Crystal record: NiVO3F2 (Cmcm)

The starting structure is that of CuWO3F2 (P21/m), with W replaced by V, and Cu replaced by Ni.

VASP relaxed the atoms and the lattice in PBE+U, with PBE PAW potentials (O, F, V_pv, Ni_pv), a 520 eV cutoff, Gaussian smearing of 0.05 eV, U = 3.25 eV on V d, U = 6.2 eV on Ni d and 7×2×7 k-points along the computed cell's own vectors. r2SCAN was run once at that geometry, with no U, from the same starting spins. The spins are collinear and spin–orbit coupling is left out, so no moment has an orbital part. An atom's moment is the part within a sphere round it, so the atoms' moments needn't add up to the cell's. In a test, such moments on V to Ni lay typically 0.2 to 0.4 μB from measured ordered moments. In a test, a search of spin orders like the one below ended with antiparallel spins for three in four known antiferromagnets, and with parallel ones for seven in eight ferromagnets.

Computing times, on virtual CPUs of a shared server
Method | k-points | Work | Runs | Total CPU time
PBE+U (VASP) | 7×2×7 | 1 cell of 14 atoms, relaxed | 14 | 23 h
r2SCAN (VASP) | 7×2×7 | 1 cell of 14 atoms, fixed geometry | 1 | 1.8 h
A total includes any relaxation, mostly from another method's geometry, and further runs for band edges, spin states, other properties or references, whose cells and meshes can differ.

The PBE+U formation energy is against the pure elements, each relaxed by the same method but with no U on V or Ni. It includes the fitted corrections of Wang et al. (2021) that the Materials Project uses: −0.687 eV for each O, −0.462 eV for each F, −1.700 eV for each V and −2.541 eV for each Ni. In a test on known compounds, such values lay typically 0.05 eV per atom from measured enthalpies, and over 0.18 in one case of ten. It doesn't show whether the crystal is stable against other compounds.

The crystal is orthorhombic (Cmcm). Its 14-atom cell in extended XYZ format, in Å:
14
Lattice="3.3489 0 -0.1442 0 10.4225 0 -1.4623 0 5.0009" pbc="T T T"
O -0.671 6.624 3.904
O 2.557 3.798 0.953
O 2.557 1.413 0.953
O -0.662 2.606 4.107
O 2.549 7.817 0.749
O -0.671 9.009 3.904
F 0.903 9.58 1.5
F 0.983 0.842 3.357
F 0.983 4.369 3.357
F 0.903 6.053 1.5
V 1.041 2.606 4.698
V 0.846 7.817 0.159
Ni -0.731 5.211 2.5
Ni -0.731 0 2.5

Spin moments in μB, in the same order of atoms:
PBE+U: 0.47 0.47 0.47 0.04 0.04 0.47 0.07 0.07 0.07 0.07 −0.19 −0.19 1.87 1.87
r2SCAN: 0.50 0.50 0.50 0.03 0.03 0.50 0.10 0.10 0.10 0.10 −0.24 −0.24 1.85 1.85

Property | Method and value
Net spin moment of the 14-atom cell | PBE+U gives 6.00 μB, r2SCAN gives 6.01 μB
Formation energy | PBE+U gives −1.989 eV/atom
Volume | PBE+U gives 12.31 Å³ per atom

In PBE+U the state given has antiparallel spins that don't cancel, and a gap at the computed k-points. Its spins started with sizes of 3 μB on V and 1 μB on Ni. The crystal was first relaxed from a start with parallel spins, and two other patterns of signs were then tried at that geometry. The first state is the one given. The nearest other had antiparallel spins that cancel, and lay 183 meV per atom of Ni above it. An order that wasn't tried may lie lower. The relaxation kept the symmetry of the atoms and their starting spins. Any distortions of under 0.02 Å were then averaged out. The crystal started in the space group P21/m and ended in Cmcm.